Relaxed structures: CsMgCl3

The outermost plane of Cl on both faces of a (11-20) film of CsMgCl3 was replaced by H or I. The film has 20 atoms in its cell. They relaxed, at the in-plane lattice that an earlier step gave it.

A (11-20) film of CsMgCl3, about 7 Å thick (on the ordered crystal's own axes), relaxed in PBE (VASP):
20
Lattice="6.2606 0 0 0 12.8765 0 0 0 20.1415" pbc="T T F"
Cl 1.565 5.403 6.701
Cl 4.695 7.474 6.701
Cl 4.695 4.436 8.342
Mg 0 6.438 8.266
Mg 3.13 6.438 8.266
Cl 1.565 8.44 8.342
Cs 1.565 2.404 8.39
Cs 4.695 10.472 8.39
Cl 4.695 0.916 10.011
Cl 1.565 11.961 10.011
Cl 1.565 5.523 10.131
Cl 4.695 7.354 10.131
Cl 1.565 2.002 11.8
Cs 4.695 4.034 11.751
Cs 1.565 8.842 11.751
Cl 4.695 10.874 11.8
Mg 0 0 11.876
Mg 3.13 0 11.876
Cl 4.695 1.036 13.44
Cl 1.565 11.841 13.44

A (11-20) film of CsMgCl3, about 7 Å thick (on the ordered crystal's own axes), with H for the outermost Cl, relaxed in PBE (VASP):
20
Lattice="6.2606 0 0 0 12.8765 0 0 0 19.7472" pbc="T T F"
H 1.565 5.706 7.193
H 4.695 7.17 7.193
Cl 4.695 4.364 8.075
Mg 0 6.438 8.118
Mg 3.13 6.438 8.118
Cl 1.565 8.512 8.075
Cs 1.565 2.526 8.248
Cs 4.695 10.35 8.248
Cl 4.695 0.853 9.643
Cl 1.565 12.024 9.643
Cl 1.565 5.585 10.104
Cl 4.695 7.291 10.104
Cs 4.695 3.912 11.5
Cs 1.565 8.964 11.5
Mg 0 0 11.63
Mg 3.13 0 11.63
Cl 1.565 2.074 11.673
Cl 4.695 10.803 11.673
H 4.695 0.732 12.554
H 1.565 12.144 12.554

A (11-20) film of CsMgCl3, about 7 Å thick (on the ordered crystal's own axes), with I for the outermost Cl, relaxed in PBE (VASP):
20
Lattice="6.2606 0 0 0 12.8765 0 0 0 19.7472" pbc="T T F"
I 1.565 5.121 5.895
I 4.695 7.756 5.895
Mg 0 6.438 7.894
Mg 3.13 6.438 7.894
Cl 4.695 4.478 8.056
Cl 1.565 8.398 8.056
Cs 1.565 2.253 8.272
Cs 4.695 10.623 8.272
Cl 1.565 5.465 9.733
Cl 4.695 7.411 9.733
Cl 4.695 0.973 10.015
Cl 1.565 11.904 10.015
Cs 4.695 4.185 11.475
Cs 1.565 8.692 11.475
Cl 1.565 1.96 11.691
Cl 4.695 10.917 11.691
Mg 0 0 11.853
Mg 3.13 0 11.853
I 4.695 1.317 13.852
I 1.565 11.559 13.852
